Relaxed structures: CsPbInCl6

In CsPbInCl6, a fraction x of the Cl atoms was replaced by Br. Every composition used one cell of 9 atoms with 6 of these sites, and the atoms and the lattice relaxed.

CsPbInCl6 (P312), relaxed in PBEsol (GPAW):
{"group": "P312", "cell": {"a": 7.114, "c": 7.349}, "sites": [["Cl", "6l", 0.297, 0.0202, 0.7025], ["Cs", "1c", "1/3", "2/3", 0], ["In", "1b", 0, 0, 0.5], ["Pb", "1f", "2/3", "1/3", 0.5]]}

CsPbInBrCl5 (P1), relaxed in r2SCAN (VASP):
9
Lattice="-7.0296 -0.0703 -0.2584 3.4541 -6.3566 0.1025 0.2643 0.0324 7.5716" pbc="T T T"
Cs -3.384 -6.412 -0.088
Cl -4.478 -3.821 2.015
Cl -4.247 -0.261 2.134
Cl -1.301 -2.234 2.26
In -3.437 -2.144 3.627
Pb 0.1 -4.279 3.744
Cl -5.579 -2.304 4.984
Cl -2.431 -3.969 5.087
Br -2.549 -0.294 5.383

CsPbInBr4Cl2 (C2), relaxed in r2SCAN (VASP):
{"group": "C2", "cell": {"a": 7.118, "b": 13.167, "c": 7.79, "beta": 94.59}, "sites": [["Br", "4c", 0.1039, 0.5165, 0.2838], ["Br", "4c", 0.131, 0.8033, 0.2856], ["Cl", "4c", 0.1829, 0.1726, 0.3263], ["Cs", "2a", 0, 0.0172, 0], ["In", "2b", 0, 0.663, 0.5], ["Pb", "2b", 0, 0.3349, 0.5]]}

CsPbInBr6 (P312), relaxed in r2SCAN (VASP):
{"group": "P312", "cell": {"a": 7.505, "c": 7.914}, "sites": [["Br", "6l", 0.2995, 0.0179, 0.7016], ["Cs", "1c", "1/3", "2/3", 0], ["In", "1b", 0, 0, 0.5], ["Pb", "1f", "2/3", "1/3", 0.5]]}
